InGa3Se4Te2 (Cm)

The starting structure is that of Ga2Se3 (Imm2), with 1/3 of the Se replaced by Te and 1/4 of the Ga replaced by In in one ordered arrangement.

Method
Structure relaxed by r2SCAN in the program VASP. Also run on that structure: the hybrid HSE06 (VASP). Relaxed separately: PBEsol (GPAW).

Computing times, on virtual CPUs of a shared Intel Xeon server
Method | k-points | One run
r2SCAN (VASP) | 7×7×7 | not given
r2SCAN (GPAW) | 7×7×7 | 32 min on 8 CPUs
PBEsol (GPAW) | 7×7×7 | 6.9 min on 8 CPUs
MS1 (VASP) | 7×7×7 | not given
HSE06 (VASP) | 4×4×4 | not given
One run is the wall time to compute the 10-atom cell from scratch, at fixed geometry with those k-points, plus any analysis of its bands, orbitals and charges, which differs between methods.

Spin-orbit coupling is left out of the properties listed below, though the crystal holds Te.

Structure
{"space_group": "Cm (No. 8)", "abc_angstrom": [13.265, 4.056, 11.871], "angles": [90, 114.71, 90], "sites": [["Ga", "2a", 0.156, 0, 0.071], ["Ga", "2a", 0.1556, 0, 0.5906], ["Ga", "2a", 0.8407, 0, 0.9297], ["Se", "2a", 0.6527, 0, 0.4636], ["Se", "2a", 0.0014, 0, 0.1191], ["Se", "2a", 0.6634, 0, 0.9486], ["Se", "2a", 0.002, 0, 0.6382], ["In", "2a", 0.8359, 0, 0.4288], ["Te", "2a", 0.3454, 0, 0.271], ["Te", "2a", 0.3467, 0, 0.7893]]}

In has 2 Se at 2.54 to 2.63 and 2 Te at 2.80 Å.

Properties
Property | r2SCAN | HSE06 | PBEsol
Band gap (eV) | 0.95 | 1.46 | 0.44
Formation energy (eV/atom) | −0.572 | n/a | −0.427
Volume per atom (Å³) | 29.01 | n/a | 27.79
Harmonic-mean electron mass (m_e) | 0.162 | n/a | 0.101
Harmonic-mean hole mass (m_e) | 0.79 | n/a | 0.66

In r2SCAN the gap is indirect; the valence edge is mainly Se p.

Stability
At 0 K, the machine-learned potential PET-OMAD-S+D3(BJ) finds no imaginary vibration in a supercell of 80 atoms.